Computed properties of Ag2Cr2SnS6 (C2/c)

Ag2Cr2SnS6 was modelled from Ag2Cr2SnS6 (C2/m) by rearranging the Cr and Sn atoms into a pattern of space group C2/c.

How was it computed?
Structure relaxed by r2SCAN in the program VASP. Also run on that structure: the hybrid HSE06 (VASP). Relaxed separately: PBEsol (VASP).

Computing times, on virtual CPUs of a shared Intel Xeon server
Method | k-points | One run
r2SCAN (VASP) | 6×6×2 | not given
PBEsol (VASP) | 6×6×2 | not given
HSE06 (VASP) | 4×4×1 | not given
PBEsol+DMFT (w2dynamics) | 6×6×2 | 21 min on 16 CPUs
One run is the wall time to compute the 22-atom cell from scratch, at fixed geometry with those k-points, plus any analysis of its bands, orbitals and charges, which differs between methods. DMFT's k-points and times are for primitive cells, which can have fewer atoms, and one run covers its bands and all the iterations of its loop.

The formation energy's elemental references include the S8 molecule. The spins were started parallel, and another order may lie lower.

What does the calculation predict?
Property | r2SCAN | HSE06 | PBEsol
Band gap (eV) | 1.27 | 1.91 | 0.43
Formation energy (eV/atom) | −0.655 | n/a | −0.446
Spin moment per atom (μB) | 0.55 | 0.55 | 0.55
Volume per atom (Å³) | 22.21 | n/a | 21.51
Harmonic-mean electron mass (m_e) | 0.804 | n/a | 0.792
Harmonic-mean hole mass (m_e) | 1.46 | n/a | n/a

In r2SCAN the valence edge is mainly S p; the conduction edge is mainly Cr d, Sn s and S p. Dynamical mean-field theory (PBEsol+DMFT in w2dynamics; U = 4.5 eV and J = 0.7 eV on Cr d; a static U of 3 eV on S p) describes the paramagnet at 600 K. Such results depend on U and J, and a gap is typically 0.6 eV off. The paramagnet is an insulator, whose states are 41% Cr d just below the gap and 54% just above. It has a gap of about 1.6 eV and unscreened d moments of up to 3.1 μB.

Where are the atoms?
{"space_group": "C2/c (No. 15)", "abc_angstrom": [6.213, 10.77, 14.724], "angles": [90, 97.3, 90], "sites": [["S", "8f", 0.2946, 0.2575, 0.1558], ["S", "8f", 0.1752, 0.0808, 0.3402], ["S", "8f", 0.199, 0.4088, 0.3384], ["Cr", "4e", 0, 0.0906, 0.75], ["Sn", "4e", 0, 0.5935, 0.25], ["Ag", "8f", 0.2355, 0.0895, 0.5009], ["Cr", "4e", 0, 0.2487, 0.25]]}

Cr has 6 S at 2.40 to 2.45 Å; Sn has 6 S at 2.49 to 2.60 Å.